Relaxed structures: CaGa2

The outermost plane of Ga on both faces of a (10-10) film of CaGa2 was replaced by Al, In or Sn. The film has 12 atoms in its cell. They relaxed, at the in-plane lattice that an earlier step gave it.

A (10-10) film of CaGa2, about 8 Å thick, relaxed in PBEsol:
12
Lattice="4.4301 0 0 0 7.2059 0 0 0 19.3943" pbc="T T F"
Ga 0 0.419 6.381
Ga 0 3.184 6.381
Ca 2.215 5.404 7.355
Ca 2.215 1.801 7.858
Ga 0 3.816 8.993
Ga 0 6.993 8.993
Ga 2.215 0.213 10.401
Ga 2.215 3.39 10.401
Ca 0 5.404 11.536
Ca 0 1.801 12.039
Ga 2.215 4.022 13.014
Ga 2.215 6.787 13.014

A (10-10) film of CaGa2, about 8 Å thick, relaxed in r2SCAN:
12
Lattice="4.4301 0 0 0 7.2059 0 0 0 19.3943" pbc="T T F"
Ga 0 0.434 6.368
Ga 0 3.169 6.368
Ca 2.215 5.404 7.277
Ca 2.215 1.801 7.851
Ga 0 3.852 8.987
Ga 0 6.957 8.987
Ga 2.215 0.249 10.407
Ga 2.215 3.354 10.407
Ca 0 5.404 11.544
Ca 0 1.801 12.117
Ga 2.215 4.037 13.027
Ga 2.215 6.772 13.027

A (10-10) film of CaGa2, about 8 Å thick, with Al for the outermost Ga, relaxed in PBEsol:
12
Lattice="4.4301 0 0 0 7.2059 0 0 0 19.634" pbc="T T F"
Al 0 0.392 6.454
Al 0 3.211 6.454
Ca 2.215 5.404 7.574
Ca 2.215 1.801 8.03
Ga 0 3.803 9.095
Ga 0 7.006 9.095
Ga 2.215 0.2 10.539
Ga 2.215 3.403 10.539
Ca 0 5.404 11.604
Ca 0 1.801 12.06
Al 2.215 3.995 13.18
Al 2.215 6.813 13.18

A (10-10) film of CaGa2, about 8 Å thick, with Al for the outermost Ga, relaxed in r2SCAN:
12
Lattice="4.4301 0 0 0 7.2059 0 0 0 19.634" pbc="T T F"
Al 0 0.402 6.431
Al 0 3.201 6.431
Ca 2.215 5.404 7.526
Ca 2.215 1.801 8.024
Ga 0 3.83 9.086
Ga 0 6.979 9.086
Ga 2.215 0.227 10.548
Ga 2.215 3.376 10.548
Ca 0 5.404 11.61
Ca 0 1.801 12.108
Al 2.215 4.005 13.203
Al 2.215 6.804 13.203

A (10-10) film of CaGa2, about 8 Å thick, with In for the outermost Ga, relaxed in PBEsol:
12
Lattice="4.4301 0 0 0 7.2059 0 0 0 19.634" pbc="T T F"
In 0 3.68 6.154
In 0 7.128 6.154
Ca 2.215 1.801 7.771
Ca 2.215 5.404 7.832
Ga 0 3.826 9.155
Ga 0 6.982 9.155
Ga 2.215 0.223 10.479
Ga 2.215 3.379 10.479
Ca 0 1.801 11.801
Ca 0 5.404 11.863
In 2.215 0.078 13.48
In 2.215 3.525 13.48

A (10-10) film of CaGa2, about 8 Å thick, with In for the outermost Ga, relaxed in r2SCAN:
12
Lattice="4.4301 0 0 0 7.2059 0 0 0 19.634" pbc="T T F"
In 0 3.703 6.108
In 0 7.106 6.108
Ca 2.215 1.801 7.733
Ca 2.215 5.404 7.81
Ga 0 3.856 9.167
Ga 0 6.952 9.167
Ga 2.215 0.254 10.467
Ga 2.215 3.349 10.467
Ca 0 1.801 11.824
Ca 0 5.404 11.901
In 2.215 0.1 13.526
In 2.215 3.503 13.526

A (10-10) film of CaGa2, about 8 Å thick, with Sn for the outermost Ga, relaxed in PBEsol:
12
Lattice="4.4301 0 0 0 7.2059 0 0 0 19.634" pbc="T T F"
Sn 0 0.295 6.333
Sn 0 3.308 6.333
Ca 2.215 5.404 7.546
Ca 2.215 1.801 8.003
Ga 0 3.845 9.121
Ga 0 6.963 9.121
Ga 2.215 0.242 10.513
Ga 2.215 3.361 10.513
Ca 0 5.404 11.631
Ca 0 1.801 12.088
Sn 2.215 3.898 13.301
Sn 2.215 6.911 13.301

A (10-10) film of CaGa2, about 8 Å thick, with Sn for the outermost Ga, relaxed in r2SCAN:
12
Lattice="4.4301 0 0 0 7.2059 0 0 0 19.634" pbc="T T F"
Sn 0 0.312 6.306
Sn 0 3.291 6.306
Ca 2.215 5.404 7.472
Ca 2.215 1.801 7.999
Ga 0 3.872 9.115
Ga 0 6.937 9.115
Ga 2.215 0.269 10.519
Ga 2.215 3.334 10.519
Ca 0 5.404 11.635
Ca 0 1.801 12.162
Sn 2.215 3.914 13.328
Sn 2.215 6.894 13.328
